K2HgSiSSe3 (Cm)

This crystal was derived from Ag2HgSiSSe3 (Cm) by replacing Ag by K.

Method
We optimised the atoms and lattice with plane-wave HSE06 in VASP, keeping the symmetry. For comparison we relaxed it with r2SCAN (VASP).

Computing times, on virtual CPUs of a shared Intel Xeon server
Method | k-points | One run
HSE06 (VASP) | 2×2×2 | not given
r2SCAN (VASP) | 5×5×4 | not given
r2SCAN+D3(BJ) (GPAW) | 5×5×4 | 6 min on 2 CPUs
r2SCANh (VASP) | 3×3×3 | not given
One run is the wall time to compute the 8-atom cell from scratch, at fixed geometry with those k-points, plus any analysis of its bands, orbitals and charges, which differs between methods. Semilocal runs correct the energies, forces and stresses of HSE06 (VASP) for a coarse k-mesh, and a single run's time leaves them out.

The cell's proportions changed by 45% as it relaxed. A machine-learned potential finds that this structure, once disturbed, distorts and gains at least 20 meV per atom. Spin-orbit coupling is left out of the properties listed below, though the crystal holds Hg. The formation energy's elemental references include the S8 molecule. Optical values are for the mean permittivity over polarisations, from direct transitions, broadened by 0.1 eV or more, and lack excitons, local fields and phonons. They have a k-mesh of their own (8×8×6), which can leave them a few per cent off. For HSE06 they come from its own bands, often on a coarser mesh. The onset of absorption is not the band gap. In tests on known crystals, it was typically 23% too low in PBEsol and 8% too low in r2SCAN, but 9% too high with the hybrid HSE06. The HSE06 k-mesh is coarse, which can put its gap about 0.1 eV off.

Structure
The crystal is monoclinic (Cm). Its primitive cell in JSON:
{"lattice_angstrom": [[3.9284, -4.0974, 0.5835], [3.9284, 4.0974, 0.5835], [-3.0831, 0.0, 6.685]], "species": ["Si", "S", "Se", "Se", "Se", "K", "K", "Hg"], "fractional": [[0.028, 0.028, 0.4638], [0.1902, 0.1902, 0.2795], [0.7476, 0.7476, 0.2639], [0.8607, 0.2848, 0.6715], [0.2848, 0.8607, 0.6715], [0.6582, 0.178, 0.0353], [0.178, 0.6582, 0.0353], [0.5313, 0.5313, 0.5037]]}

Properties
Band gap (eV): HSE06 gives 1.55, r2SCAN gives 0.91
Formation energy (eV/atom): HSE06 gives −0.836, r2SCAN gives −0.874
Volume per atom (Å³): HSE06 gives 28.74, r2SCAN gives 28.51
Onset of strong absorption (10 per μm), in eV: HSE06 gives 2.90, r2SCAN gives 2.26

In HSE06 the gap is indirect; the valence edge is mainly Se p. LDA in the program Quantum ESPRESSO disagrees on the band gap, giving 0.37 eV.

Stability
At 0 K, the machine-learned potential MACE-MPA-0 finds almost no stiffness against one strain.